Crystal record: NbAl2Mn3 (P4/mmm)

NbAl2Mn3 was modelled from HfTi2Mn3 (P4/mmm) by replacing Ti by Al, then replacing Hf by Nb.

How was it computed?
Structure relaxed by r2SCAN in our DFT code. Relaxed separately: the hybrid HSE06 (our DFT code) and PBEsol (our DFT code).

Computing times, on virtual CPUs of a shared AMD EPYC server
Method | k-points | One run
r2SCAN (our DFT code) | 13×13×5 | 88 s on 1 CPU
PBEsol (our DFT code) | 13×13×5 | 43 s on 1 CPU
r2SCAN+rVV10 (our DFT code) | 13×13×5 | 47 s on 1 CPU
rMS-RPBEl (VASP) | 13×13×5 | not given
HISS (our DFT code) | 11×11×4 | 1.7 min on 8 CPUs
HSE06 (our DFT code) | 11×11×4 | 85 s on 8 CPUs
PBEsol+DMFT (w2dynamics) | 14×14×6 | not given
One run is the wall time to compute the 6-atom cell from scratch, at fixed geometry with those k-points, plus any analysis of its bands, orbitals and charges, which differs between methods. DMFT's k-points and times are for primitive cells, which can have fewer atoms, and one run covers its bands and all the iterations of its loop.

r2SCAN tends to overstate a metal's moments. The formation energy's elemental references include antiferromagnetic fcc Mn. HSE06 tends to make a metal's bands too wide and its moments too large, so a GGA is often nearer to measurement. The density of states is a broadened average over interpolated bands, and can be 20% or more from the value at the Fermi level itself. The spins were started parallel, and another order may lie lower.

What does the calculation predict?
Property | r2SCAN | HSE06 | PBEsol
Formation energy (eV/atom) | −0.206 | −0.075 | −0.188
Spin moment per atom (μB) | 1.36 | 1.48 | 0.62
Volume per atom (Å³) | 14.93 | 16.05 | 12.99
Bulk modulus (GPa) | n/a | 89 | 179
Density of states at E_F (states/eV per atom) | 0.54 | 0.27 | 0.86
Shear modulus (GPa) | n/a | 67 | 83

It has no band gap in r2SCAN. It has none in HISS or HSE06 either. RPA@PBEsol in the program VASP has no result, as its orbitals don't keep the cell's spin state. Dynamical mean-field theory (PBEsol+DMFT in w2dynamics; U = 6 eV and J = 0.76 eV on Mn d; U = 3 eV and J = 0.48 eV on Nb d) describes the paramagnet at 600 K. Such results depend on U and J. The paramagnet is a bad metal, in which d electrons of Mn scatter too strongly to form quasiparticles, so it has no mass enhancement. It has unscreened d moments of up to 3.0 μB.

What is known of its stability?
At 0 K, r2SCAN finds no imaginary vibration at the zone centre.

Where are the atoms?
The crystal is tetragonal (P4/mmm). Its primitive cell in JSON:
{"lattice_angstrom": [[3.1761, 0.0, 0.0], [0.0, 0.0, -3.1761], [0.0, 8.8775, 0.0]], "species": ["Al", "Al", "Mn", "Mn", "Mn", "Nb"], "fractional": [[0.0, 0.0, 0.3323], [0.0, 0.0, 0.6677], [0.5, 0.5, 0.5], [0.5, 0.5, 0.1682], [0.5, 0.5, 0.8318], [0.0, 0.0, 0.0]]}